Relaxed structures: LiAsO3

In LiAsO3, one As atom in 8 was replaced by Ge, Sn or Bi. All runs used one cell of 40 atoms, in which the atoms and the lattice relaxed.

Ge substituting for As in LiAsO3 (R-3), 1 in 8, spin-polarized, relaxed in LDA (VASP):
{"group": "R3", "cell": {"a": 9.64, "c": 13.816}, "sites": [["As", "3a", 0, 0, 0.3397], ["As", "9b", 0.0006, 0.5005, 0.6605], ["As", "9b", 0.0015, 0.5007, 0.3397], ["Ge", "3a", 0, 0, 0.6582], ["Li", "3a", 0, 0, 0.1344], ["Li", "3a", 0, 0, 0.8616], ["Li", "9b", 0.0011, 0.5004, 0.1356], ["Li", "9b", 0.1651, 0.8311, 0.1991], ["O", "9b", 0.0052, 0.1867, 0.0743], ["O", "9b", 0.0052, 0.6881, 0.0749], ["O", "9b", 0.0159, 0.1656, 0.7419], ["O", "9b", 0.0197, 0.3493, 0.5922], ["O", "9b", 0.0233, 0.8457, 0.5908], ["O", "9b", 0.1528, 0.6708, 0.5927], ["O", "9b", 0.1618, 0.1455, 0.2587], ["O", "9b", 0.1716, 0.0214, 0.4083]]}

Sn substituting for As in LiAsO3 (R-3), 1 in 8, spin-polarized, relaxed in LDA (VASP):
{"group": "R3", "cell": {"a": 9.74, "c": 13.887}, "sites": [["As", "3a", 0, 0, 0.3399], ["As", "9b", 0.1671, 0.3345, 0.995], ["As", "9b", 0.1696, 0.8299, 0.6732], ["Li", "3a", 0, 0, 0.1349], ["Li", "3a", 0, 0, 0.8632], ["Li", "9b", 0.0033, 0.5015, 0.1341], ["Li", "9b", 0.0062, 0.5059, 0.866], ["O", "9b", 0.0065, 0.6904, 0.0743], ["O", "9b", 0.0075, 0.1863, 0.0752], ["O", "9b", 0.0206, 0.352, 0.5938], ["O", "9b", 0.0239, 0.1776, 0.7435], ["O", "9b", 0.0311, 0.8339, 0.5852], ["O", "9b", 0.1557, 0.6668, 0.5949], ["O", "9b", 0.1615, 0.1437, 0.2595], ["O", "9b", 0.1705, 0.0221, 0.4087], ["Sn", "3a", 0, 0, 0.6518]]}

Bi substituting for As in LiAsO3 (R-3), 1 in 8, relaxed in LDA (VASP):
{"group": "R3", "cell": {"a": 9.775, "c": 13.931}, "sites": [["As", "3a", 0, 0, 0.3401], ["As", "9b", 0.1665, 0.3343, 0.9953], ["As", "9b", 0.172, 0.827, 0.6737], ["Bi", "3a", 0, 0, 0.6484], ["Li", "3a", 0, 0, 0.1341], ["Li", "3a", 0, 0, 0.8678], ["Li", "9b", 0.0018, 0.501, 0.1336], ["Li", "9b", 0.013, 0.5073, 0.8646], ["O", "9b", 0.001, 0.8232, 0.9289], ["O", "9b", 0.0067, 0.6908, 0.0743], ["O", "9b", 0.0086, 0.1876, 0.0766], ["O", "9b", 0.0223, 0.3525, 0.5946], ["O", "9b", 0.0271, 0.1797, 0.7433], ["O", "9b", 0.03, 0.8279, 0.5832], ["O", "9b", 0.1618, 0.1423, 0.2598], ["O", "9b", 0.1701, 0.0217, 0.4087]]}
